Trigonal Mg2Zn5O7 from first principles

The starting structure is that of ZnO (F-43m), with 2/7 of the Zn replaced by Mg in one ordered arrangement.

The geometry is from PBE (VASP, 520 eV cutoff) under symmetry constraints. Single-point runs followed with mBJ (VASP). Values from the machine-learned potential MACE-MPA-0 follow a separate relaxation.

Computing times, on virtual CPUs of a shared server
Method | k-points | One run
PBE (VASP) | 8×8×8 | 3.6 min on 2 CPUs
mBJ (VASP) | 8×8×8 | 3 min on 6 CPUs
MACE-MPA-0 | n/a | under 1 s on 1 CPU
One run is the wall time to compute the 14-atom cell from scratch, at fixed geometry with those k-points, plus any analysis of its bands, orbitals and charges, which differs between methods.

The crystal is trigonal (R3m). Its primitive cell in POSCAR format:
Mg2Zn5O7
1.0
-3.2715 0 0
-1.6358 2.8332 0
1.6358 -0.9444 -18.6226
O Mg Zn
7 2 5
Direct
0.679 0.679 0.037
0.3923 0.3923 0.1769
0.1069 0.1069 0.3208
0.8214 0.8214 0.4643
0.5362 0.5362 0.6087
0.2496 0.2496 0.7488
0.9642 0.9642 0.8927
0.7146 0.7146 0.1439
0.5719 0.5719 0.7157
0.0001 0.0001 0.0002
0.4282 0.4282 0.2844
0.1428 0.1428 0.4284
0.8573 0.8573 0.5718
0.2854 0.2854 0.8563

Property | PBE | mBJ | MACE-MPA-0
Band gap (eV) | 1.08 | 2.88 | n/a
Formation energy (eV/atom) | −1.778 | n/a | −1.906
Volume per atom (Å³) | 12.33 | n/a | 12.36
Bulk modulus (GPa) | n/a | n/a | 126
Harmonic-mean electron mass (m_e) | 0.198 | 0.377 | n/a
Harmonic-mean hole mass (m_e) | 0.76 | 1.40 | n/a

In PBE the gap is direct; the valence edge is mainly O p and Zn d; the conduction edge is mainly Zn s and O s.

At 0 K, MACE-MPA-0 finds no imaginary vibration in a supercell of 56 atoms.